Relaxed structures: C2H3AuClN

In C2H3AuClN, every Au atom was replaced by Cu, Ag or Hg. Each began in the structure of C2H3AuClN, and the atoms and the lattice relaxed within its symmetry.

C2H3AuClN (P21/m), relaxed in r2SCAN+D3(BJ) (VASP):
{"group": "P2_1/m", "cell": {"a": 3.915, "b": 6.127, "c": 9.045, "beta": 92.68}, "sites": [["Au", "2e", 0.1335, 0.75, 0.0872], ["C", "2e", 0.3196, 0.75, 0.8956], ["C", "2e", 0.4371, 0.25, 0.3633], ["Cl", "2e", 0.0906, 0.25, 0.6848], ["H", "2e", 0.3543, 0.75, 0.5523], ["H", "4f", 0.2815, 0.1035, 0.3745], ["N", "2e", 0.4274, 0.75, 0.7783]]}

C2H3AuClN (P21/m), relaxed in rev-vdW-DF2 (VASP):
{"group": "P2_1/m", "cell": {"a": 4.025, "b": 6.166, "c": 9.025, "beta": 93.63}, "sites": [["Au", "2e", 0.1376, 0.75, 0.0841], ["C", "2e", 0.3236, 0.75, 0.8932], ["C", "2e", 0.4313, 0.25, 0.3638], ["Cl", "2e", 0.0811, 0.25, 0.6879], ["H", "2e", 0.3665, 0.75, 0.548], ["H", "4f", 0.2775, 0.1033, 0.3732], ["N", "2e", 0.4318, 0.75, 0.7765]]}

C2H3AuClN (P21/m), relaxed in r2SCAN+rVV10 (VASP):
{"group": "P2_1/m", "cell": {"a": 3.867, "b": 6.097, "c": 9.07, "beta": 92.67}, "sites": [["Au", "2e", 0.132, 0.75, 0.0866], ["C", "2e", 0.3195, 0.75, 0.8952], ["C", "2e", 0.4365, 0.25, 0.3636], ["Cl", "2e", 0.0957, 0.25, 0.6858], ["H", "2e", 0.3512, 0.75, 0.5524], ["H", "4f", 0.2789, 0.1024, 0.375], ["N", "2e", 0.4275, 0.75, 0.7779]]}

C2H3CuClN (P21/m), relaxed in r2SCAN+D3(BJ) (VASP):
{"group": "P2_1/m", "cell": {"a": 3.56, "b": 6.197, "c": 8.81, "beta": 92.43}, "sites": [["C", "2e", 0.3982, 0.25, 0.3795], ["C", "2e", 0.4532, 0.75, 0.9037], ["Cl", "2e", 0.0636, 0.25, 0.7304], ["Cu", "2e", 0.4035, 0.75, 0.1071], ["H", "2e", 0.3516, 0.75, 0.5448], ["H", "4f", 0.2324, 0.1056, 0.4002], ["N", "2e", 0.4965, 0.25, 0.2264]]}

C2H3CuClN (P21/m), relaxed in rev-vdW-DF2 (VASP):
{"group": "P2_1/m", "cell": {"a": 3.592, "b": 6.37, "c": 8.836, "beta": 93.95}, "sites": [["C", "2e", 0.4061, 0.25, 0.3708], ["C", "2e", 0.4341, 0.75, 0.9098], ["Cl", "2e", 0.0726, 0.25, 0.7231], ["Cu", "2e", 0.3745, 0.75, 0.1127], ["H", "2e", 0.3455, 0.75, 0.5491], ["H", "4f", 0.2394, 0.1082, 0.3891], ["N", "2e", 0.4908, 0.75, 0.7807]]}

C2H3AgClN (P21/m), relaxed in r2SCAN+D3(BJ) (VASP):
{"group": "P2_1/m", "cell": {"a": 3.751, "b": 6.184, "c": 9.057, "beta": 96.73}, "sites": [["Ag", "2e", 0.2331, 0.75, 0.0994], ["C", "2e", 0.3847, 0.75, 0.8923], ["C", "2e", 0.4156, 0.25, 0.3699], ["Cl", "2e", 0.1217, 0.25, 0.6995], ["H", "2e", 0.3499, 0.75, 0.5464], ["H", "4f", 0.2554, 0.1049, 0.3818], ["N", "2e", 0.4725, 0.75, 0.7736]]}

C2H3AgClN (P21/m), relaxed in rev-vdW-DF2 (VASP):
{"group": "P2_1/m", "cell": {"a": 3.867, "b": 6.241, "c": 9.017, "beta": 97.5}, "sites": [["Ag", "2e", 0.2019, 0.75, 0.093], ["C", "2e", 0.3761, 0.75, 0.8911], ["C", "2e", 0.413, 0.25, 0.3689], ["Cl", "2e", 0.112, 0.25, 0.7002], ["H", "2e", 0.3614, 0.75, 0.5428], ["H", "4f", 0.2546, 0.105, 0.3784], ["N", "2e", 0.4688, 0.75, 0.7732]]}

C2H3HgClN (P21/m), unstable to distortion according to a learned potential, relaxed in r2SCAN+D3(BJ) (VASP):
{"group": "P2_1/m", "cell": {"a": 3.779, "b": 6.089, "c": 9.138, "beta": 98.43}, "sites": [["C", "2e", 0.4128, 0.25, 0.3724], ["C", "2e", 0.4275, 0.25, 0.093], ["Cl", "2e", 0.1568, 0.25, 0.7066], ["H", "2e", 0.3355, 0.75, 0.5518], ["H", "4f", 0.2588, 0.1031, 0.3905], ["Hg", "2e", 0.1608, 0.75, 0.0645], ["N", "2e", 0.4769, 0.25, 0.2239]]}

C2H3HgClN (P21/m), unstable to distortion according to a learned potential, relaxed in rev-vdW-DF2 (VASP):
{"group": "P2_1/m", "cell": {"a": 3.84, "b": 6.045, "c": 9.23, "beta": 98.21}, "sites": [["C", "2e", 0.417, 0.25, 0.3724], ["C", "2e", 0.4418, 0.25, 0.0958], ["Cl", "2e", 0.1453, 0.25, 0.7067], ["H", "2e", 0.3352, 0.75, 0.551], ["H", "4f", 0.2629, 0.1007, 0.3897], ["Hg", "2e", 0.1488, 0.75, 0.061], ["N", "2e", 0.4844, 0.25, 0.2257]]}

C2H3HgClN (P21/m), unstable to distortion according to a learned potential, relaxed in r2SCAN+rVV10 (VASP):
{"group": "P2_1/m", "cell": {"a": 3.776, "b": 6.028, "c": 9.137, "beta": 98.31}, "sites": [["C", "2e", 0.412, 0.25, 0.3729], ["C", "2e", 0.4287, 0.25, 0.0935], ["Cl", "2e", 0.1582, 0.25, 0.7066], ["H", "2e", 0.3362, 0.75, 0.5511], ["H", "4f", 0.2573, 0.1013, 0.3909], ["Hg", "2e", 0.1587, 0.75, 0.0638], ["N", "2e", 0.4774, 0.25, 0.2244]]}

C2H3CuClN (P21/m), held on the lattice of C2H3AuClN, relaxed in r2SCAN+D3(BJ) (VASP):
{"group": "P2_1/m", "cell": {"a": 3.914, "b": 6.125, "c": 9.052, "beta": 92.69}, "sites": [["C", "2e", 0.3684, 0.75, 0.9114], ["C", "2e", 0.4274, 0.25, 0.355], ["Cl", "2e", 0.0942, 0.25, 0.7167], ["Cu", "2e", 0.1974, 0.75, 0.0928], ["H", "2e", 0.3509, 0.75, 0.5672], ["H", "4f", 0.2743, 0.1035, 0.3711], ["N", "2e", 0.4618, 0.75, 0.7912]]}

C2H3CuClN (P21/m), held on the lattice of C2H3AuClN, relaxed in rev-vdW-DF2 (VASP):
{"group": "P2_1/m", "cell": {"a": 4.025, "b": 6.166, "c": 9.025, "beta": 93.63}, "sites": [["C", "2e", 0.336, 0.75, 0.9107], ["C", "2e", 0.4488, 0.25, 0.353], ["Cl", "2e", 0.07, 0.25, 0.7058], ["Cu", "2e", 0.1666, 0.75, 0.0919], ["H", "2e", 0.338, 0.75, 0.5642], ["H", "4f", 0.2972, 0.1033, 0.3667], ["N", "2e", 0.4345, 0.75, 0.7916]]}
